Relaxed structures: HfTe3

In HfTe3, one Hf atom in 8 was replaced by Na, Ta or Bi. All runs used one cell of 32 atoms, in which the atoms and the lattice relaxed.

Na substituting for Hf in HfTe3 (P21/m), 1 in 8, relaxed in r2SCAN+rVV10:
32
Lattice="5.9204 7.7926 -0.0228 5.9204 -7.7926 -0.0228 -4.4797 0 -10.2693" pbc="T T T"
Te 3.52 -2.594 -8.824
Te -2.4 0.646 -8.801
Te 0.798 -2.691 -8.621
Te 6.718 0.743 -8.644
Te 3.512 1.059 -8.577
Te 3.512 4.785 -8.577
Te 0.78 1.045 -8.461
Te 0.78 4.8 -8.461
Na 2.306 -4.87 -6.92
Hf 2.196 -0.992 -6.761
Hf 8.116 -0.956 -6.784
Hf 2.191 2.922 -6.657
Te 5.153 -0.976 -5.666
Te 5.064 2.922 -5.668
Te 5.253 -4.87 -5.648
Te -0.767 -0.972 -5.643
Te 2.218 -2.884 -4.572
Te 2.214 0.947 -4.555
Te 8.139 0.936 -4.595
Te 2.214 4.898 -4.555
Hf 5.184 0.998 -3.461
Hf 5.184 4.847 -3.461
Hf 5.15 -6.804 -3.444
Hf 5.15 -2.936 -3.444
Te 6.616 -4.87 -1.781
Te 0.691 -0.996 -1.818
Te 3.782 -0.977 -1.757
Te 6.611 -0.952 -1.841
Te 9.703 -0.971 -1.78
Te 6.626 2.922 -1.799
Te 3.739 -4.87 -1.744
Te 3.744 2.922 -1.743

Na substituting for Hf in HfTe3 (P21/m), 1 in 8, relaxed in rVV10:
32
Lattice="6.0137 7.8898 -0.1798 6.0137 -7.8898 -0.1798 -4.2778 0 -10.2222" pbc="T T T"
Te 3.634 -2.682 -8.991
Te 6.841 0.832 -8.872
Te -2.379 0.709 -8.812
Te 0.828 -2.804 -8.692
Te 3.641 1.053 -8.743
Te 3.641 4.865 -8.743
Te 0.806 1.031 -8.539
Te 0.806 4.887 -8.539
Hf 8.333 -0.963 -7.094
Na 2.454 -4.931 -6.986
Hf 2.32 -1.009 -6.914
Hf 2.317 2.959 -6.811
Te 5.349 -0.988 -5.852
Te 5.448 -4.931 -5.83
Te 5.266 2.959 -5.847
Te -0.665 -0.985 -5.672
Te 8.417 0.927 -4.832
Te 2.404 -2.899 -4.652
Te 2.405 0.961 -4.657
Te 2.405 4.957 -4.657
Hf 5.406 -2.969 -3.597
Hf 5.438 1.015 -3.62
Hf 5.438 4.903 -3.62
Hf -0.608 0.996 -3.417
Te 6.948 -4.931 -1.979
Te 6.96 -0.97 -2.036
Te 10.097 -0.984 -1.99
Te 6.958 2.959 -1.995
Te 0.946 -1.003 -1.856
Te 4.026 -4.931 -1.83
Te 4.084 -0.988 -1.81
Te 4.032 2.959 -1.822

Ta substituting for Hf in HfTe3 (P21/m), 1 in 8, relaxed in r2SCAN+rVV10:
32
Lattice="5.8838 7.7704 -0.0035 5.8838 -7.7704 -0.0035 -4.4725 0 -10.0795" pbc="T T T"
Te 3.594 -2.974 -8.367
Te -2.29 1.031 -8.363
Te 0.735 0.954 -8.395
Te 3.606 0.953 -8.43
Te 0.735 4.874 -8.395
Te 3.606 4.875 -8.43
Te 0.747 -2.97 -8.339
Te 6.631 1.028 -8.342
Hf 2.181 2.914 -6.779
Ta 2.175 -4.856 -6.712
Hf 2.178 -0.981 -6.737
Hf 2.178 6.809 -6.737
Te 5.06 -4.856 -5.561
Te -0.77 -0.97 -5.552
Te 5.114 -0.972 -5.555
Te 5.167 2.914 -5.565
Te 2.179 -2.952 -4.554
Te 2.181 0.983 -4.553
Te 8.063 1.009 -4.558
Te 2.181 4.845 -4.553
Hf 5.118 -6.797 -3.343
Hf 5.118 -2.916 -3.343
Hf 5.116 0.972 -3.345
Hf 5.116 4.855 -3.345
Te 3.686 -4.856 -1.667
Te 6.562 -4.856 -1.703
Te 0.684 -0.976 -1.71
Te 3.683 -0.977 -1.677
Te 6.568 -0.966 -1.713
Te 9.567 -0.966 -1.68
Te 3.688 2.914 -1.679
Te 6.561 2.914 -1.703

Ta substituting for Hf in HfTe3 (P21/m), 1 in 8, relaxed in rVV10:
32
Lattice="5.9957 7.8597 0.0069 5.9957 -7.8597 0.0069 -4.5754 0 -10.1924" pbc="T T T"
Te 3.659 -3.006 -8.464
Te -2.337 1.041 -8.471
Te 0.744 0.965 -8.493
Te 3.671 0.964 -8.526
Te 0.744 4.93 -8.493
Te 3.671 4.931 -8.526
Te 0.756 -3.002 -8.439
Te 6.752 1.037 -8.432
Hf 2.217 2.947 -6.855
Ta 2.21 -4.912 -6.788
Hf 2.214 -0.993 -6.813
Hf 2.214 6.887 -6.813
Te 5.153 -4.912 -5.61
Te -0.793 -0.981 -5.612
Te 5.203 -0.984 -5.606
Te 5.253 2.947 -5.614
Te 2.211 -2.983 -4.596
Te 2.213 0.994 -4.594
Te 8.207 1.018 -4.589
Te 2.213 4.901 -4.594
Hf 5.203 -6.876 -3.358
Hf 5.203 -2.948 -3.358
Hf 5.202 0.983 -3.361
Hf 5.202 4.912 -3.361
Te 3.743 -4.912 -1.662
Te 6.675 -4.912 -1.699
Te 0.683 -0.987 -1.714
Te 3.74 -0.987 -1.671
Te 6.679 -0.978 -1.707
Te 9.736 -0.978 -1.664
Te 3.745 2.947 -1.674
Te 6.673 2.947 -1.698

Bi substituting for Hf in HfTe3 (P21/m), 1 in 8, relaxed in r2SCAN+rVV10:
32
Lattice="5.9118 7.9062 0.0076 5.9118 -7.9062 0.0076 -4.5125 0 -10.2344" pbc="T T T"
Te 3.562 -2.674 -8.708
Te -2.349 0.697 -8.715
Te 0.78 -2.696 -8.635
Te 6.692 0.719 -8.627
Te 3.553 1.072 -8.478
Te 3.553 4.858 -8.478
Te 0.779 1.066 -8.435
Te 0.779 4.864 -8.435
Bi 2.182 -4.941 -6.769
Hf 2.185 -0.941 -6.77
Hf 2.185 6.871 -6.77
Hf 2.179 2.965 -6.673
Te 5.236 -4.941 -5.552
Te -0.78 -0.988 -5.617
Te 5.132 -0.989 -5.609
Te 5.03 2.965 -5.556
Te 2.185 -2.853 -4.556
Te 2.186 0.988 -4.552
Te 2.186 4.942 -4.552
Te 8.097 0.877 -4.548
Hf 5.132 -6.913 -3.38
Hf 5.132 -2.969 -3.38
Hf 5.132 0.994 -3.383
Hf 5.132 4.936 -3.383
Te 0.659 -0.998 -1.77
Te 6.571 -0.978 -1.762
Te 6.586 2.965 -1.766
Te 3.694 -4.941 -1.731
Te 6.581 -4.941 -1.739
Te 3.697 -0.991 -1.743
Te 9.609 -0.985 -1.735
Te 3.698 2.965 -1.704

Bi substituting for Hf in HfTe3 (P21/m), 1 in 8, relaxed in rVV10:
32
Lattice="6.0161 7.9408 0.0108 6.0161 -7.9408 0.0108 -4.5976 0 -10.3436" pbc="T T T"
Te 3.68 -2.707 -8.785
Te -2.336 0.721 -8.796
Te 0.742 -2.726 -8.732
Te 6.758 0.741 -8.721
Te 0.757 1.05 -8.573
Te 3.662 1.058 -8.601
Te 0.757 4.905 -8.573
Te 3.662 4.898 -8.601
Bi 2.231 -4.963 -6.918
Hf 2.218 -0.961 -6.864
Hf 2.218 6.917 -6.864
Hf 2.214 2.978 -6.779
Te -0.799 -0.992 -5.67
Te 5.217 -0.994 -5.659
Te 5.336 -4.963 -5.608
Te 5.103 2.978 -5.61
Te 2.218 -2.858 -4.583
Te 8.234 0.873 -4.572
Te 2.22 0.998 -4.6
Te 2.22 4.958 -4.6
Hf 5.208 -6.941 -3.399
Hf 5.208 -2.985 -3.399
Hf 5.226 1 -3.402
Hf 5.226 4.956 -3.402
Te 0.664 -0.996 -1.764
Te 6.68 -0.989 -1.753
Te 3.752 -4.963 -1.714
Te 6.689 -4.963 -1.727
Te 3.76 -0.987 -1.726
Te 9.776 -0.998 -1.715
Te 3.759 2.978 -1.693
Te 6.697 2.978 -1.749
